Crystal record: Sr5CaCd4 (P4/mmm)

Sr5CaCd4 was built from Sr5CaMg4 (P4/mmm) by replacing Mg by Cd.

Method
We optimised the atoms and lattice with plane-wave r2SCAN in VASP, keeping the symmetry. For comparison we relaxed it with PBEsol (VASP) and the machine-learned potential PET-OMat-S.

Computing times, on virtual CPUs of a shared Intel Xeon server
Method | k-points | One run
r2SCAN (VASP) | 8×8×2 | not given
r2SCAN (GPAW) | 8×8×2 | 7 min on 8 CPUs
PBEsol (VASP) | 8×8×2 | not given
PET-OMat-S | n/a | under 1 s on 1 CPU
One run is the wall time to compute the 10-atom cell from scratch, at fixed geometry with those k-points, plus any analysis of its bands, orbitals and charges, which differs between methods.

The density of states is a broadened average over interpolated bands, and can be 20% or more from the value at the Fermi level itself.

Structure
data_Sr5CaCd4
_symmetry_space_group_name_H-M 'P4/mmm'
_symmetry_Int_Tables_number 123
_cell_length_a 4.036
_cell_length_b 4.036
_cell_length_c 22.207
_cell_angle_alpha 90
_cell_angle_beta 90
_cell_angle_gamma 90
loop_
_atom_site_label
_atom_site_fract_x
_atom_site_fract_y
_atom_site_fract_z
Cd1 0.5 0.5 0.0909
Cd2 0.5 0.5 0.2759
Ca1 0.5 0.5 0.5
Sr1 0 0 0
Sr2 0 0 0.1824
Sr3 0 0 0.3632

Properties
Property | r2SCAN | PBEsol | PET-OMat-S
Formation energy (eV/atom) | −0.282 | −0.253 | −0.271
Volume per atom (Å³) | 36.17 | 34.37 | 36.72
Bulk modulus (GPa) | n/a | n/a | 20
Density of states at E_F (states/eV per atom) | 0.78 | 0.79 | n/a

It has no band gap in r2SCAN, and the states at the Fermi level are mainly Cd p and Sr d.

Stability
At 0 K, PET-OMat-S finds no imaginary vibration in a supercell of 40 atoms.